Relaxed structures: BiSbS3

One point defect at a time was put into BiSbS3: S vacancy (next to 1 Bi and 1 Sb); Sb-on-Bi antisite. The perfect cell has 30 atoms. Its lattice was held, and the atoms relaxed.

A neutral S vacancy (next to 1 Bi and 1 Sb) in BiSbS3 (C2), 30-atom cell, relaxed in PBEsol (GPAW):
29
Lattice="0 -7.4566 0 -2.9479 3.7283 -6.5901 11.8665 0 -6.6395" pbc="T T T"
S 6.518 -3.203 -11.494
Bi 4.519 2.543 -10.465
Bi 9.532 -1.426 -10.239
S 7.612 0.526 -10.028
Bi 5.578 -1.15 -9.841
S 9.385 -3.709 -8.564
S 3.614 0.536 -8.646
S 5.783 -4.231 -8.152
S 10.432 -0.153 -8.049
Sb 8.419 -6.331 -7.172
Sb 4.159 -2.672 -6.965
S 6.544 -0.623 -6.811
S 2.284 -4.406 -6.7
Sb -1.05 0.767 -6.748
S -2.839 -0.994 -6.541
Sb 4.684 1.156 -6.449
Sb 10.192 -2.875 -6.296
Sb 0.713 -2.706 -5.731
S 7.974 -3.767 -5.572
S 2.839 -0.375 -5.521
S -1.274 -3.956 -5.075
S 5.056 -3.042 -4.707
S -0.222 -0.008 -4.534
S 5.757 -6.607 -3.512
S 1.511 -3.044 -3.215
Bi 3.788 -0.905 -3.189
Bi -0.355 -5.216 -2.796
Bi 3.633 -4.435 -2.354
S 2.212 -6.552 -1.852

A neutral Sb-on-Bi antisite in BiSbS3 (C2), 30-atom cell, relaxed in PBEsol (GPAW):
30
Lattice="0 -7.4566 0 -2.9479 3.7283 -6.5901 11.8665 0 -6.6395" pbc="T T T"
S 7.035 -3.171 -11.26
Bi 9.851 -1.07 -10.256
Bi 5.157 2.614 -10.134
S 3.238 -3.055 -9.861
S 7.952 0.771 -9.901
Bi 6.069 -1.11 -9.599
S 8.857 -3.191 -8.614
S 4.172 0.547 -8.415
S 0.596 -0.278 -8.025
S 10.842 -0.363 -7.939
S 5.873 -3.858 -7.795
Sb -1.277 1.032 -6.997
Sb 9.01 -6.395 -6.932
Sb 3.79 -2.809 -6.922
S 1.961 -4.612 -6.619
S 11.677 -4.427 -6.649
S 7.176 -0.682 -6.578
Sb 9.848 -2.673 -6.364
Sb 0.14 -2.821 -6.327
Sb 5.314 1.082 -6.197
S -1.926 -3.921 -5.386
S 7.98 -4.047 -5.278
S 3.378 -0.193 -5.206
S -0.141 0.59 -4.76
S 4.617 -3.59 -4.659
Bi 2.548 -5.047 -3.697
S 0.645 -3.072 -3.319
Sb -1.21 -4.758 -3.144
Bi 4.315 -1.278 -2.957
S 2.226 0.133 -1.974
